Orthorhombic Cr2MoB12 from first principles

Cr2MoB12 was modelled from CrB4 (Immm) by replacing 33.3% of the Cr by Mo in an ordered pattern.

Method
PBEsol: plane-wave DFT (VASP), gave the structure
SevenNet-0: machine-learned potential, relaxed for itself

Computing times, on virtual CPUs of a shared server
Method | k-points | One run
PBEsol (VASP) | 8×8×8 | not given
rSCAN (Quantum ESPRESSO) | 8×8×8 | 6 min on 6 CPUs
SevenNet-0 | n/a | under 1 s on 1 CPU
One run is the wall time to compute the 15-atom cell from scratch, at fixed geometry with those k-points, plus any analysis of its bands, orbitals and charges, which differs between methods.

The density of states is a broadened average over interpolated bands, and can be 20% or more from the value at the Fermi level itself. The properties listed below are for a state with no moment on Cr.

Structure
data_Cr2MoB12
_symmetry_space_group_name_H-M 'Immm'
_symmetry_Int_Tables_number 71
_cell_length_a 4.808
_cell_length_b 5.57
_cell_length_c 8.604
_cell_angle_alpha 90
_cell_angle_beta 90
_cell_angle_gamma 90
loop_
_atom_site_label
_atom_site_fract_x
_atom_site_fract_y
_atom_site_fract_z
B1 0.2011 0.3476 0
B2 0.3096 0.159 0.1696
Mo1 0 0 0
Cr1 0 0 0.3314

Stability
At 0 K, SevenNet-0 finds no imaginary vibration in a supercell of 30 atoms. Its PBEsol energy of mixing from CrB4 and MoB4 in the Immm structure is +21 meV/atom.

Properties
Method | Formation energy (eV/atom) | Volume per atom (Å³) | Bulk modulus (GPa) | Density of states within 0.4 eV of E_F (states/eV per atom)
PBEsol | −0.280 | 7.68 | n/a | 0.13
SevenNet-0 | −0.285 | 7.84 | 246 | n/a

It has no band gap in PBEsol.